Relaxed structures: Sc3AsTe

Films of Sc3AsTe with (010) faces were cut to different thicknesses. Each has the bulk's composition, and bare surfaces. Indices refer to the conventional cell of the ordered crystal (P21/m). The in-plane lattice was held at the bulk's, and all atoms relaxed.

Sc3AsTe (P21/m), relaxed in r2SCAN+rVV10:
{"group": "P2_1/m", "cell": {"a": 6.487, "b": 3.963, "c": 8.761, "beta": 95.87}, "sites": [["As", "2e", 0.2606, 0.25, 0.0817], ["Sc", "2e", 0.0178, 0.75, 0.1688], ["Sc", "2e", 0.317, 0.25, 0.4155], ["Sc", "2e", 0.4775, 0.25, 0.8271], ["Te", "2e", 0.205, 0.75, 0.651]]}

The (010) surface of Sc3AsTe (P21/m), 3.9 Å film, relaxed in r2SCAN:
10
Lattice="8.8002 0.0113 0 -0.6672 6.4738 0 0 0 14.9694" pbc="T T F"
Te 3.294 5.624 5.819
As 8.389 1.569 6.549
Sc 4.412 2.124 6.503
Sc 1.233 3.585 6.698
Sc 6.254 6 7.347
Sc 1.879 0.485 7.623
Sc 6.9 2.9 8.272
As -0.256 4.916 8.421
Sc 3.721 4.361 8.467
Te 4.839 0.862 9.15

The (010) surface of Sc3AsTe (P21/m), 3.9 Å film, relaxed in PBEsol:
10
Lattice="8.6438 -0.0001 0 -0.6636 6.4108 0 0 0 14.9694" pbc="T T F"
Te 3.304 5.546 5.856
Sc 4.388 2.147 6.475
As 8.201 1.538 6.566
Sc 1.203 3.556 6.647
Sc 6.091 5.903 7.366
Sc 1.889 0.508 7.604
Sc 6.777 2.855 8.322
As -0.22 4.873 8.404
Sc 3.592 4.263 8.495
Te 4.676 0.864 9.114

The (010) surface of Sc3AsTe (P21/m), 3.9 Å film, relaxed in r2SCAN+rVV10:
10
Lattice="8.7623 0.0069 0 -0.6675 6.4528 0 0 0 14.9694" pbc="T T F"
Te 3.305 5.591 5.832
As 8.335 1.556 6.546
Sc 4.41 2.14 6.484
Sc 1.219 3.576 6.676
Sc 6.207 5.961 7.352
Sc 1.887 0.499 7.618
Sc 6.876 2.884 8.293
As -0.24 4.904 8.424
Sc 3.685 4.319 8.486
Te 4.79 0.869 9.138

The (010) surface of Sc3AsTe (P21/m), 5.9 Å film, relaxed in r2SCAN:
15
Lattice="8.8002 0.0113 0 -0.6672 6.4738 0 0 0 16.9388" pbc="T T F"
As 0.521 1.659 6.396
Te 2.702 5.211 6.442
Sc 7.033 3.039 6.628
Sc 6.575 6.413 6.599
Sc 3.315 1.975 6.733
Sc 1.488 0.121 8.469
Te 5.57 1.416 8.469
Sc 1.204 3.383 8.469
Sc 4.651 4.43 8.469
As 7.649 4.836 8.469
Sc 3.315 1.975 10.205
Sc 7.033 3.039 10.31
Sc 6.575 6.413 10.34
As 0.521 1.659 10.543
Te 2.702 5.211 10.497

The (010) surface of Sc3AsTe (P21/m), 5.9 Å film, relaxed in PBEsol:
15
Lattice="8.6438 -0.0001 0 -0.6636 6.4108 0 0 0 16.9388" pbc="T T F"
As 0.521 1.633 6.412
Te 2.699 5.155 6.455
Sc 6.897 2.985 6.649
Sc 6.391 6.346 6.614
Sc 3.253 1.967 6.701
Sc 1.478 0.121 8.469
Te 5.427 1.389 8.469
Sc 1.172 3.358 8.469
Sc 4.622 4.366 8.469
As 7.487 4.793 8.469
Sc 3.253 1.967 10.238
Sc 6.897 2.985 10.289
Sc 6.391 6.346 10.325
As 0.521 1.633 10.527
Te 2.699 5.155 10.484

The (010) surface of Sc3AsTe (P21/m), 5.9 Å film, relaxed in r2SCAN+rVV10:
15
Lattice="8.7623 0.0069 0 -0.6675 6.4528 0 0 0 16.9388" pbc="T T F"
As 0.522 1.652 6.4
Te 2.691 5.194 6.445
Sc 6.997 3.024 6.619
Sc 6.531 6.386 6.589
Sc 3.308 1.97 6.72
Sc 1.484 0.119 8.469
Te 5.545 1.407 8.469
Sc 1.198 3.371 8.469
Sc 4.636 4.413 8.469
As 7.605 4.818 8.469
Sc 3.308 1.97 10.219
Sc 6.997 3.024 10.32
Sc 6.531 6.386 10.35
As 0.522 1.652 10.539
Te 2.691 5.194 10.494

The (010) surface of Sc3AsTe (P21/m), 7.9 Å film, relaxed in r2SCAN:
20
Lattice="8.8002 0.0113 0 -0.6672 6.4738 0 0 0 18.9082" pbc="T T F"
As 0.436 1.618 6.302
Te 2.907 5.291 6.462
Sc 6.389 6.388 6.519
Sc 6.965 2.989 6.569
Sc 3.514 1.966 6.728
Sc 1.432 0.124 8.312
Sc 1.167 3.335 8.298
As 7.58 4.812 8.451
Te 5.7 1.414 8.617
Sc 4.76 4.422 8.628
Sc 3.373 2.063 10.281
Te 2.433 5.071 10.292
As 0.553 1.673 10.457
Sc 6.966 3.15 10.61
Sc 6.701 6.361 10.596
Sc 4.619 4.519 12.18
Sc 1.168 3.497 12.339
Sc 1.744 0.097 12.389
Te 5.226 1.194 12.446
As 7.697 4.868 12.606

The (010) surface of Sc3AsTe (P21/m), 7.9 Å film, relaxed in PBEsol:
20
Lattice="8.6438 -0.0001 0 -0.6636 6.4108 0 0 0 18.9082" pbc="T T F"
As 0.446 1.59 6.319
Te 2.925 5.25 6.483
Sc 6.841 2.947 6.598
Sc 6.247 6.306 6.579
Sc 3.421 1.952 6.738
Sc 1.429 0.117 8.335
Sc 1.13 3.307 8.305
As 7.433 4.754 8.469
Te 5.58 1.396 8.627
Sc 4.693 4.367 8.648
Sc 3.287 2.044 10.26
Te 2.4 5.015 10.281
As 0.547 1.656 10.439
Sc 6.85 3.104 10.603
Sc 6.551 6.294 10.574
Sc 4.559 4.459 12.17
Sc 1.733 0.105 12.329
Sc 1.139 3.464 12.31
Te 5.055 1.161 12.425
As 7.535 4.821 12.589

The (010) surface of Sc3AsTe (P21/m), 7.9 Å film, relaxed in r2SCAN+rVV10:
20
Lattice="8.7623 0.0069 0 -0.6675 6.4528 0 0 0 18.9082" pbc="T T F"
As 0.439 1.611 6.304
Te 2.89 5.264 6.467
Sc 6.351 6.358 6.515
Sc 6.932 2.976 6.564
Sc 3.497 1.966 6.719
Sc 1.43 0.122 8.315
Sc 1.159 3.327 8.301
As 7.541 4.792 8.453
Te 5.671 1.401 8.614
Sc 4.736 4.41 8.632
Sc 3.358 2.05 10.276
Te 2.424 5.059 10.294
As 0.553 1.668 10.455
Sc 6.936 3.133 10.607
Sc 6.665 6.338 10.593
Sc 4.598 4.493 12.189
Sc 1.163 3.484 12.344
Sc 1.744 0.102 12.393
Te 5.205 1.196 12.441
As 7.655 4.849 12.604
